Relaxed structures: Hg2Zn2S3Se

One point defect at a time was put into Hg2Zn2S3Se: S vacancy (site 2 of 3); Hg-on-Zn antisite (next to 2 S and 2 Se); Zn vacancy (next to 3 S and 1 Se). The perfect cell has 32 atoms. Its lattice was held, and the atoms relaxed.

Hg2Zn2S3Se (Pm), relaxed in r2SCAN:
{"group": "Pm", "cell": {"a": 6.989, "b": 4.034, "c": 7.046, "beta": 109.28}, "sites": [["Hg", "1a", 0.4969, 0, 0.492], ["Hg", "1b", 0.9998, 0.5, 0.4995], ["S", "1a", 0.3698, 0, 0.1074], ["S", "1a", 0.8822, 0, 0.6496], ["S", "1b", 0.3837, 0.5, 0.6494], ["Se", "1b", 0.8685, 0.5, 0.1069], ["Zn", "1a", 0.0092, 0, 0.9971], ["Zn", "1b", 0.4899, 0.5, 0.998]]}

A neutral S vacancy (site 2 of 3) in Hg2Zn2S3Se (Pm), 32-atom cell, relaxed in r2SCAN:
31
Lattice="4.6615 0 6.6519 -6.9894 8.0682 -0.002 -6.9894 -8.0682 -0.002" pbc="T T T"
Zn -6.892 -4.021 -0.001
Zn -6.998 0 0.032
Zn -6.892 4.021 -0.001
S -4.703 0 0.736
Se -8.199 -6.01 0.786
S -4.659 -3.974 0.815
S -4.659 3.974 0.815
Se -8.199 6.01 0.786
Se -8.094 -2.045 0.911
Se -8.094 2.045 0.911
Hg -11.54 0 1.34
Hg -4.579 0 3.251
Hg -0.952 -1.947 3.446
Hg -0.952 1.947 3.446
Hg -4.747 -4.152 3.478
Hg -4.747 4.152 3.478
Hg -8.253 -1.974 3.673
Hg -8.253 1.974 3.673
S -9.66 0 4.123
S 1.344 -1.773 4.326
S 1.344 1.773 4.326
S -2.323 -3.92 4.354
S -5.821 -1.99 4.393
S -2.344 0 4.379
S -5.821 1.99 4.393
S -2.323 3.92 4.354
Zn 4.029 0 6.344
Zn -5.607 -2.445 6.61
Zn 1.053 -2.007 6.606
Zn 1.053 2.007 6.606
Zn -5.607 2.445 6.61

A neutral S vacancy (site 2 of 3) in Hg2Zn2S3Se (Pm), 32-atom cell, relaxed in PBEsol:
31
Lattice="4.6299 0 6.5874 -6.9442 8.0214 -0.0004 -6.9442 -8.0214 -0.0004" pbc="T T T"
Zn -6.932 0 0.029
S -4.662 0 0.737
Se -8.145 -5.972 0.791
S -4.63 -3.948 0.816
S -4.63 3.948 0.816
Se -8.145 5.972 0.791
Se -8.036 -2.033 0.892
Se -8.036 2.033 0.892
Hg -11.337 0 1.398
Hg -4.577 0 3.247
Hg -0.95 -1.943 3.439
Hg -0.95 1.943 3.439
Hg -4.727 -4.117 3.452
Hg -4.727 4.117 3.452
Hg -8.214 -1.961 3.605
Hg -8.214 1.961 3.605
S -9.626 0 4.058
S -2.315 -3.903 4.301
S -5.804 -1.979 4.344
S 1.352 -1.744 4.264
S -2.33 0 4.323
S 1.352 1.744 4.264
S -5.804 1.979 4.344
S -2.315 3.903 4.301
Zn 3.985 0 6.276
Zn 1.054 -1.996 6.539
Zn 1.054 1.996 6.539
Zn -2.214 -4.01 6.586
Zn -5.602 -2.391 6.568
Zn -5.602 2.391 6.568
Zn -2.214 4.01 6.586

A neutral Hg-on-Zn antisite (next to 2 S and 2 Se) in Hg2Zn2S3Se (Pm), 32-atom cell, relaxed in r2SCAN:
32
Lattice="4.6615 0 6.6519 -6.9894 8.0682 -0.002 -6.9894 -8.0682 -0.002" pbc="T T T"
Hg -6.947 0 0.043
Se -8.117 -6.049 0.666
S -4.671 -3.997 0.703
S -11.65 0 0.699
S -4.671 3.997 0.703
Se -8.117 6.049 0.666
Se -8.272 -2.155 0.801
S -4.48 0 0.751
Se -8.272 2.155 0.801
Hg -11.675 0 3.248
Hg -4.662 -4.015 3.25
Hg -1.117 -2.039 3.264
Hg -4.656 0 3.301
Hg -1.117 2.039 3.264
Hg -4.662 4.015 3.25
Hg -8.18 -2.046 3.414
Hg -8.18 2.046 3.414
S -2.294 0 4.167
S -2.353 -3.974 4.327
S -5.828 -2.012 4.325
S 1.191 -2.031 4.306
S -9.346 0 4.306
S -5.828 2.012 4.325
S 1.191 2.031 4.306
S -2.353 3.974 4.327
Zn -2.258 -4.022 6.626
Zn -5.938 -2.042 6.638
Zn 1.149 -2.023 6.625
Zn -9.236 0 6.61
Zn -5.938 2.042 6.638
Zn 1.149 2.023 6.625
Zn -2.258 4.022 6.626

A neutral Hg-on-Zn antisite (next to 2 S and 2 Se) in Hg2Zn2S3Se (Pm), 32-atom cell, relaxed in PBEsol:
32
Lattice="4.6299 0 6.5874 -6.9442 8.0214 -0.0004 -6.9442 -8.0214 -0.0004" pbc="T T T"
Hg -6.895 0 0.041
Se -8.066 -6.013 0.657
S -4.638 -3.976 0.704
S -11.572 0 0.702
S -4.456 0 0.748
S -4.638 3.976 0.704
Se -8.066 6.013 0.657
Se -8.214 -2.138 0.787
Se -8.214 2.138 0.787
Hg -4.637 -3.991 3.235
Hg -1.114 -2.026 3.238
Hg -11.594 0 3.233
Hg -1.114 2.026 3.238
Hg -4.637 3.991 3.235
Hg -4.628 0 3.276
Hg -8.129 -2.035 3.381
Hg -8.129 2.035 3.381
S -2.281 0 4.121
S -2.337 -3.953 4.275
S -5.793 -1.998 4.276
S 1.18 -2.018 4.256
S -9.281 0 4.259
S -5.793 1.998 4.276
S 1.18 2.018 4.256
S -2.337 3.953 4.275
Zn -2.238 -4 6.564
Zn -5.904 -2.028 6.58
Zn 1.134 -2.013 6.565
Zn -9.174 0 6.553
Zn -5.904 2.028 6.58
Zn 1.134 2.013 6.565
Zn -2.238 4 6.564

A neutral Zn vacancy (next to 3 S and 1 Se) in Hg2Zn2S3Se (Pm), 32-atom cell, spin-polarized, relaxed in r2SCAN:
31
Lattice="4.6615 0 6.6519 -6.9894 8.0682 -0.002 -6.9894 -8.0682 -0.002" pbc="T T T"
Zn -10.618 -1.99 0.014
Zn -3.629 -2.044 0.016
Se -8.195 -6.051 0.67
S -4.655 -4.075 0.744
Se -8.187 -2.044 0.703
S -4.697 -0.105 0.679
S -11.644 0.041 0.742
Se -8.129 2.017 0.721
S -4.697 4.139 0.679
Se -8.187 6.078 0.703
Hg -4.671 -0.024 3.137
Hg -4.671 4.058 3.137
Hg -1.017 2.017 3.244
Hg -4.7 -7.959 3.336
Hg -4.7 -4.144 3.336
Hg -8.138 -2.086 3.328
Hg -1.148 -1.948 3.33
Hg -8.105 2.017 3.353
S -2.315 -4.012 4.303
S -5.802 -2.013 4.32
S 1.187 -2.021 4.322
S -9.304 -0.022 4.301
S -2.355 0.049 4.302
S -5.757 2.017 4.31
S -2.355 3.985 4.302
S 1.163 2.017 4.481
Zn -2.254 -4.092 6.643
Zn -2.239 -0.042 6.64
Zn -9.244 0.058 6.641
Zn -5.862 2.017 6.646
Zn -2.239 4.076 6.64

A neutral Zn vacancy (next to 3 S and 1 Se) in Hg2Zn2S3Se (Pm), 32-atom cell, spin-polarized, relaxed in PBEsol:
31
Lattice="4.6299 0 6.5874 -6.9442 8.0214 -0.0004 -6.9442 -8.0214 -0.0004" pbc="T T T"
Zn -10.554 -1.978 0.023
Zn -3.61 -2.033 0.023
Se -8.173 -6.016 0.652
S -4.628 -4.053 0.745
Se -8.132 -2.032 0.693
S -4.647 -0.084 0.669
S -11.572 0.043 0.744
Se -8.073 2.005 0.706
S -4.647 4.095 0.669
Se -8.132 6.042 0.693
Hg -4.641 -0.029 3.121
Hg -4.641 4.039 3.121
Hg -1.007 2.005 3.215
Hg -4.676 -7.909 3.313
Hg -4.676 -4.123 3.313
Hg -8.089 -2.068 3.304
Hg -1.145 -1.942 3.305
Hg -8.062 2.005 3.323
S -2.335 0.051 4.25
S -2.335 3.96 4.25
S -2.304 -3.99 4.253
S -5.765 -2.003 4.273
S 1.179 -2.008 4.273
S -9.248 -0.021 4.253
S -5.724 2.005 4.255
S 1.155 2.005 4.46
Zn -2.243 -4.076 6.584
Zn -2.215 -0.044 6.579
Zn -9.188 0.065 6.584
Zn -5.827 2.005 6.582
Zn -2.215 4.055 6.579
